Relaxed structures: Mn2B

In Mn2B, one Mn atom in 16 was replaced by Fe or Co. All runs used one cell of 24 atoms, in which the atoms and the lattice relaxed.

Fe substituting for Mn in Mn2B (I4/mcm), 1 in 16, spin-polarized, relaxed in PBEsol:
{"group": "Imm2", "cell": {"a": 7.074, "b": 8.119, "c": 7.099}, "sites": [["B", "8e", 0.2483, 0.1241, 0.7504], ["B", "8e", 0.2495, 0.3748, 0.75], ["Fe", "2a", 0, 0, 0.8411], ["Mn", "2a", 0, 0, 0.1596], ["Mn", "2b", 0, 0.5, 0.1584], ["Mn", "2b", 0, 0.5, 0.8421], ["Mn", "4c", 0.1572, 0.5, 0.5004], ["Mn", "4c", 0.1591, 0, 0.4985], ["Mn", "4d", 0, 0.2501, 0.6573], ["Mn", "4d", 0, 0.2505, 0.3412], ["Mn", "8e", 0.1584, 0.2499, 0.0006]]}

Co substituting for Mn in Mn2B (I4/mcm), 1 in 16, spin-polarized, relaxed in PBEsol:
{"group": "Imm2", "cell": {"a": 7.064, "b": 8.125, "c": 7.11}, "sites": [["B", "8e", 0.2475, 0.1236, 0.7507], ["B", "8e", 0.2493, 0.375, 0.7497], ["Co", "2a", 0, 0, 0.8403], ["Mn", "2a", 0, 0, 0.1618], ["Mn", "2b", 0, 0.5, 0.1591], ["Mn", "2b", 0, 0.5, 0.8425], ["Mn", "4c", 0.1561, 0.5, 0.5003], ["Mn", "4c", 0.1608, 0, 0.498], ["Mn", "4d", 0, 0.2504, 0.6565], ["Mn", "4d", 0, 0.2506, 0.3409], ["Mn", "8e", 0.159, 0.2503, 0.0007]]}
